Relaxed structures: V2Fe3Si

In V2Fe3Si, one V atom in 12 was replaced by Ti or Nb. All runs used one cell of 36 atoms, in which the atoms and the lattice relaxed.

V2Fe3Si (P63/mmc), spin-polarized, relaxed in PBEsol:
{"group": "P6_3/mmc", "cell": {"a": 4.629, "c": 7.433}, "sites": [["Fe", "6h", 0.1725, 0.345, 0.75], ["Si", "2a", 0, 0, 0], ["V", "4f", "1/3", "2/3", 0.066]]}

Ti substituting for V in V2Fe3Si (P63/mmc), 1 in 12, spin-polarized, relaxed in PBEsol:
{"group": "P31m", "cell": {"a": 8.032, "c": 7.448}, "sites": [["Fe", "3c", 0, 0.1616, 0.2505], ["Fe", "3c", 0, 0.506, 0.7499], ["Fe", "6d", 0.1614, 0.8271, 0.7495], ["Fe", "6d", 0.1728, 0.5056, 0.2502], ["Si", "3c", 0, 0.3341, 0.5001], ["Si", "3c", 0, 0.3353, 0.9999], ["Ti", "1a", 0, 0, 0.9346], ["V", "1a", 0, 0, 0.5572], ["V", "2b", "1/3", "2/3", 0.5639], ["V", "2b", "1/3", "2/3", 0.9323], ["V", "3c", 0, 0.6626, 0.0694], ["V", "3c", 0, 0.6667, 0.4361]]}

Ti substituting for V in V2Fe3Si (P63/mmc), 1 in 12, spin-polarized, relaxed in r2SCAN (doubtful):
{"group": "P31m", "cell": {"a": 8.085, "c": 7.651}, "sites": [["Fe", "3c", 0, 0.4953, 0.2494], ["Fe", "3c", 0, 0.8367, 0.7505], ["Fe", "6d", 0.1628, 0.334, 0.2499], ["Fe", "6d", 0.1712, 0.6667, 0.7509], ["Si", "3c", 0, 0.6637, 0.0007], ["Si", "3c", 0, 0.665, 0.5007], ["Ti", "1a", 0, 0, 0.0629], ["V", "1a", 0, 0, 0.4432], ["V", "2b", "1/3", "2/3", 0.0676], ["V", "2b", "1/3", "2/3", 0.4371], ["V", "3c", 0, 0.334, 0.5622], ["V", "3c", 0, 0.3364, 0.9299]]}

Nb substituting for V in V2Fe3Si (P63/mmc), 1 in 12, spin-polarized, relaxed in PBEsol:
{"group": "P31m", "cell": {"a": 8.042, "c": 7.46}, "sites": [["Fe", "3c", 0, 0.1623, 0.2514], ["Fe", "3c", 0, 0.5061, 0.75], ["Fe", "6d", 0.1622, 0.8259, 0.7491], ["Fe", "6d", 0.1727, 0.5056, 0.2504], ["Nb", "1a", 0, 0, 0.9313], ["Si", "3c", 0, 0.3341, 0.5005], ["Si", "3c", 0, 0.3364, 0], ["V", "1a", 0, 0, 0.5528], ["V", "2b", "1/3", "2/3", 0.5623], ["V", "2b", "1/3", "2/3", 0.9318], ["V", "3c", 0, 0.662, 0.0718], ["V", "3c", 0, 0.6669, 0.4366]]}

Nb substituting for V in V2Fe3Si (P63/mmc), 1 in 12, spin-polarized, relaxed in r2SCAN (doubtful):
{"group": "P31m", "cell": {"a": 8.091, "c": 7.654}, "sites": [["Fe", "3c", 0, 0.4955, 0.2511], ["Fe", "3c", 0, 0.837, 0.7486], ["Fe", "6d", 0.1636, 0.336, 0.2517], ["Fe", "6d", 0.1711, 0.6667, 0.7482], ["Nb", "1a", 0, 0, 0.0666], ["Si", "3c", 0, 0.6632, 0.9994], ["Si", "3c", 0, 0.6667, 0.4995], ["V", "1a", 0, 0, 0.4407], ["V", "2b", "1/3", "2/3", 0.0624], ["V", "2b", "1/3", "2/3", 0.4335], ["V", "3c", 0, 0.3327, 0.5669], ["V", "3c", 0, 0.3381, 0.9352]]}
